Relaxed structures: Mg4Mo3WN8

Biaxial strain was applied to Mg4Mo3WN8 in the (001) plane. Positive strain is tensile. Indices refer to the conventional cell of the ordered crystal (Imm2). On the hexagonal axes of the simpler crystal in which W and Mo aren't told apart, (001) is of the type {10-10}. The atoms and the rest of the lattice relaxed, so that the only stress is the imposed one.

Mg4Mo3WN8 (Imm2), -1% biaxial strain in the (001) plane, relaxed in r2SCAN (VASP):
{"group": "Imm2", "cell": {"a": 2.883, "b": 20.848, "c": 5.067}, "sites": [["Mg", "4d", 0, 0.1255, 0.9998], ["Mg", "4d", 0, 0.3752, 0.0002], ["Mo", "2a", 0, 0, 0.6681], ["Mo", "4d", 0, 0.25, 0.3335], ["N", "4d", 0, 0.0619, 0.331], ["N", "4d", 0, 0.1883, 0.6667], ["N", "4d", 0, 0.3116, 0.6672], ["N", "4d", 0, 0.438, 0.3352], ["W", "2b", 0, 0.5, 0.6647]]}

Mg4Mo3WN8 (Imm2), -1% biaxial strain in the (001) plane, relaxed in PBEsol (VASP):
{"group": "Imm2", "cell": {"a": 2.872, "b": 20.822, "c": 5.048}, "sites": [["Mg", "4d", 0, 0.1255, 0.9997], ["Mg", "4d", 0, 0.3751, 0.0003], ["Mo", "2a", 0, 0, 0.6675], ["Mo", "4d", 0, 0.25, 0.3338], ["N", "4d", 0, 0.0616, 0.3313], ["N", "4d", 0, 0.1887, 0.6669], ["N", "4d", 0, 0.3112, 0.6673], ["N", "4d", 0, 0.4384, 0.3346], ["W", "2b", 0, 0.5, 0.6647]]}

Mg4Mo3WN8 (Imm2), -2% biaxial strain in the (001) plane, relaxed in r2SCAN (VASP):
{"group": "Imm2", "cell": {"a": 2.854, "b": 20.638, "c": 5.091}, "sites": [["Mg", "4d", 0, 0.1255, 0.9998], ["Mg", "4d", 0, 0.3752, 0.0002], ["Mo", "2a", 0, 0, 0.6678], ["Mo", "4d", 0, 0.25, 0.3339], ["N", "4d", 0, 0.0623, 0.3306], ["N", "4d", 0, 0.1879, 0.6672], ["N", "4d", 0, 0.3119, 0.6676], ["N", "4d", 0, 0.4377, 0.3347], ["W", "2b", 0, 0.5, 0.6643]]}

Mg4Mo3WN8 (Imm2), -2% biaxial strain in the (001) plane, relaxed in PBEsol (VASP):
{"group": "Imm2", "cell": {"a": 2.843, "b": 20.612, "c": 5.073}, "sites": [["Mg", "4d", 0, 0.1255, 0.9997], ["Mg", "4d", 0, 0.3751, 0.0003], ["Mo", "2a", 0, 0, 0.667], ["Mo", "4d", 0, 0.25, 0.3345], ["N", "4d", 0, 0.0619, 0.3308], ["N", "4d", 0, 0.1884, 0.6675], ["N", "4d", 0, 0.3116, 0.6679], ["N", "4d", 0, 0.4381, 0.334], ["W", "2b", 0, 0.5, 0.664]]}

Mg4Mo3WN8 (Imm2), -3% biaxial strain in the (001) plane, relaxed in r2SCAN (VASP):
{"group": "Imm2", "cell": {"a": 2.825, "b": 20.427, "c": 5.117}, "sites": [["Mg", "4d", 0, 0.1255, 0.0003], ["Mg", "4d", 0, 0.3752, 0.9998], ["Mo", "2a", 0, 0, 0.3327], ["Mo", "4d", 0, 0.25, 0.6655], ["N", "4d", 0, 0.0626, 0.6699], ["N", "4d", 0, 0.1876, 0.3323], ["N", "4d", 0, 0.3123, 0.3318], ["N", "4d", 0, 0.4374, 0.6659], ["W", "2b", 0, 0.5, 0.3364]]}

Mg4Mo3WN8 (Imm2), -3% biaxial strain in the (001) plane, relaxed in PBEsol (VASP):
{"group": "Imm2", "cell": {"a": 2.814, "b": 20.402, "c": 5.099}, "sites": [["Mg", "4d", 0, 0.1255, 0.9997], ["Mg", "4d", 0, 0.3751, 0.0003], ["Mo", "2a", 0, 0, 0.6663], ["Mo", "4d", 0, 0.25, 0.3353], ["N", "4d", 0, 0.0623, 0.3302], ["N", "4d", 0, 0.188, 0.6682], ["N", "4d", 0, 0.3119, 0.6686], ["N", "4d", 0, 0.4378, 0.3332], ["W", "2b", 0, 0.5, 0.6631]]}

Mg4Mo3WN8 (Imm2), -3% biaxial strain in the (001) plane, other dimensions held, relaxed in r2SCAN (VASP):
{"group": "Imm2", "cell": {"a": 2.825, "b": 20.427, "c": 5.044}, "sites": [["Mg", "4d", 0, 0.1255, 0.0003], ["Mg", "4d", 0, 0.3751, 0.9998], ["Mo", "2a", 0, 0, 0.333], ["Mo", "4d", 0, 0.25, 0.6654], ["N", "4d", 0, 0.0627, 0.6695], ["N", "4d", 0, 0.1875, 0.3324], ["N", "4d", 0, 0.3124, 0.332], ["N", "4d", 0, 0.4373, 0.666], ["W", "2b", 0, 0.5, 0.3362]]}

Mg4Mo3WN8 (Imm2), -3% biaxial strain in the (001) plane, other dimensions held, relaxed in PBEsol (VASP):
{"group": "Imm2", "cell": {"a": 2.814, "b": 20.402, "c": 5.025}, "sites": [["Mg", "4d", 0, 0.1255, 0.9997], ["Mg", "4d", 0, 0.3751, 0.0003], ["Mo", "2a", 0, 0, 0.6662], ["Mo", "4d", 0, 0.25, 0.3351], ["N", "4d", 0, 0.0624, 0.3307], ["N", "4d", 0, 0.188, 0.6679], ["N", "4d", 0, 0.312, 0.6682], ["N", "4d", 0, 0.4376, 0.3333], ["W", "2b", 0, 0.5, 0.6635]]}
